Crystal record: InAl4PSb4 (R3m)

InAl4PSb4 was built from GaAl4PSb4 (R3m; itself made from AlSb by substitution) by replacing Ga by In.

Structure relaxed by r2SCAN in our DFT code. Relaxed separately: the hybrid HSE06 (our DFT code) and PBEsol (our DFT code).

Computing times, on virtual CPUs of a shared AMD EPYC server
Method | k-points | One run
r2SCAN (our DFT code) | 8×8×8 | 3.5 min on 1 CPU
r2SCAN (VASP) | 8×8×8 | not given
PBEsol (our DFT code) | 8×8×8 | 2 min on 1 CPU
r2SCAN+SOC (our DFT code) | 8×8×8 | 1.9 min on 4 CPUs
MS-PBEl (VASP) | 8×8×8 | not given
HISS (our DFT code) | 4×4×4 | 85 s on 2 CPUs
HSE06 (our DFT code) | 8×8×8 | 1.9 min on 16 CPUs
One run is the wall time to compute the 10-atom cell from scratch, at fixed geometry with those k-points, plus any analysis of its bands, orbitals and charges, which differs between methods. Semilocal runs correct the energies, forces and stresses of HISS (our DFT code) for a coarse k-mesh, and a single run's time leaves them out.

Spin-orbit coupling is left out of the properties listed below, though the crystal holds Sb. The formation energy's elemental references include orthorhombic P.

Band gap (eV): r2SCAN gives 0.12, HSE06 gives 0.34, PBEsol gives 0.00
Formation energy (eV/atom): r2SCAN gives −0.281, HSE06 gives −0.286, PBEsol gives −0.133
Volume per atom (Å³): r2SCAN gives 28.62, HSE06 gives 28.51, PBEsol gives 28.31
Harmonic-mean electron mass (m_e): HSE06 gives 0.136
Harmonic-mean hole mass (m_e): HSE06 gives 0.20
Highest TO phonon at Γ (cm⁻¹): r2SCAN gives 419, PBEsol gives 412

The r2SCAN gap is so narrow that the bands may be crossed or inverted. The hybrid HISS in our DFT code disagrees on the band gap, giving 0.70 eV.

At 0 K, r2SCAN finds no imaginary vibration at the zone centre.

{"space_group": "R3m (No. 160, hexagonal axes)", "abc_angstrom": [4.32, 4.32, 53.123], "angles": [90, 90, 120], "sites": [["Al", "3a", 0, 0, 0.9959], ["Al", "3a", 0, 0, 0.5951], ["Al", "3a", 0, 0, 0.2051], ["Al", "3a", 0, 0, 0.8041], ["P", "3a", 0, 0, 0.2499], ["In", "3a", 0, 0, 0.4007], ["Sb", "3a", 0, 0, 0.6454], ["Sb", "3a", 0, 0, 0.8543], ["Sb", "3a", 0, 0, 0.4537], ["Sb", "3a", 0, 0, 0.0458]]}